Relaxed structures: CsBr2Cl

In CsBr2Cl, every Cs atom was replaced by Na, K or Rb. Each began in the structure of CsBr2Cl, and the atoms and the lattice relaxed within its symmetry.

RbBr2Cl (P4/mmm), held on the lattice of CsBr2Cl, relaxed in PBEsol (VASP):
{"group": "P4/mmm", "cell": {"a": 4.796, "c": 8.007}, "sites": [["Br", "2h", 0.5, 0.5, 0.3507], ["Cl", "1c", 0.5, 0.5, 0], ["Rb", "1a", 0, 0, 0]]}
